Relaxed structures: K2Si2O5

Biaxial strain was applied to K2Si2O5 in the (110) plane. Positive strain is tensile. The atoms and the rest of the lattice relaxed, so that the only stress is the imposed one.

K2Si2O5 (I41/a), -2% biaxial strain in the (110) plane, relaxed in PBEsol (Quantum ESPRESSO):
{"group": "C2/c", "cell": {"a": 17.152, "b": 7.536, "c": 12.421, "beta": 133.49}, "sites": [["K", "8f", 0.0885, 0.0509, 0.9646], ["K", "8f", 0.1401, 0.2976, 0.3016], ["O", "4b", 0, 0.5, 0], ["O", "4c", 0.25, 0.25, 0], ["O", "8f", 0.1147, 0.0391, 0.7597], ["O", "8f", 0.1267, 0.2879, 0.4965], ["O", "8f", 0.1746, 0.3718, 0.7508], ["O", "8f", 0.1825, 0.3771, 0.1179], ["Si", "8f", 0.1209, 0.432, 0.583], ["Si", "8f", 0.2066, 0.183, 0.8406]]}

K2Si2O5 (I41/a), -1% biaxial strain in the (110) plane, relaxed in PBEsol (Quantum ESPRESSO):
{"group": "C2/c", "cell": {"a": 17.327, "b": 7.613, "c": 12.394, "beta": 134.3}, "sites": [["K", "8f", 0.0909, 0.048, 0.9678], ["K", "8f", 0.1332, 0.2969, 0.2924], ["O", "4b", 0, 0.5, 0], ["O", "4c", 0.25, 0.25, 0], ["O", "8f", 0.1147, 0.0404, 0.7553], ["O", "8f", 0.1198, 0.2899, 0.4868], ["O", "8f", 0.1778, 0.3699, 0.7508], ["O", "8f", 0.1811, 0.3797, 0.114], ["Si", "8f", 0.1197, 0.4318, 0.5797], ["Si", "8f", 0.2074, 0.1823, 0.8401]]}

K2Si2O5 (I41/a), +1% biaxial strain in the (110) plane, relaxed in PBEsol (Quantum ESPRESSO):
{"group": "C2/c", "cell": {"a": 17.291, "b": 7.767, "c": 12.357, "beta": 134.34}, "sites": [["K", "8f", 0.0935, 0.4564, 0.9693], ["K", "8f", 0.1299, 0.2073, 0.2864], ["O", "4a", 0, 0, 0], ["O", "4c", 0.25, 0.25, 0], ["O", "8f", 0.1136, 0.4563, 0.7546], ["O", "8f", 0.1175, 0.2069, 0.4829], ["O", "8f", 0.1788, 0.1336, 0.7502], ["O", "8f", 0.182, 0.1166, 0.1149], ["Si", "8f", 0.1196, 0.0684, 0.5789], ["Si", "8f", 0.2071, 0.3177, 0.8395]]}

K2Si2O5 (I41/a), +2% biaxial strain in the (110) plane, relaxed in PBEsol (Quantum ESPRESSO):
{"group": "C2/c", "cell": {"a": 17.085, "b": 7.844, "c": 12.342, "beta": 133.68}, "sites": [["K", "8f", 0.0939, 0.4589, 0.9687], ["K", "8f", 0.1338, 0.2106, 0.2902], ["O", "4a", 0, 0, 0], ["O", "4c", 0.25, 0.25, 0], ["O", "8f", 0.1127, 0.454, 0.7569], ["O", "8f", 0.1227, 0.205, 0.489], ["O", "8f", 0.1774, 0.1338, 0.7503], ["O", "8f", 0.1837, 0.1165, 0.1192], ["Si", "8f", 0.121, 0.0677, 0.5814], ["Si", "8f", 0.2061, 0.3165, 0.8393]]}

K2Si2O5 (I41/a), +2% biaxial strain in the (110) plane, other dimensions held, relaxed in PBEsol (Quantum ESPRESSO):
{"group": "C2/c", "cell": {"a": 17.502, "b": 7.844, "c": 12.5, "beta": 134.43}, "sites": [["K", "8f", 0.0927, 0.4574, 0.7149], ["K", "8f", 0.123, 0.2067, 0.4653], ["O", "4a", 0, 0, 0], ["O", "4c", 0.25, 0.25, 0], ["O", "8f", 0.1065, 0.2055, 0.2415], ["O", "8f", 0.1165, 0.456, 0.9806], ["O", "8f", 0.18, 0.1122, 0.7514], ["O", "8f", 0.1821, 0.1375, 0.1148], ["Si", "8f", 0.1171, 0.0687, 0.1592], ["Si", "8f", 0.2097, 0.3194, 0.0785]]}
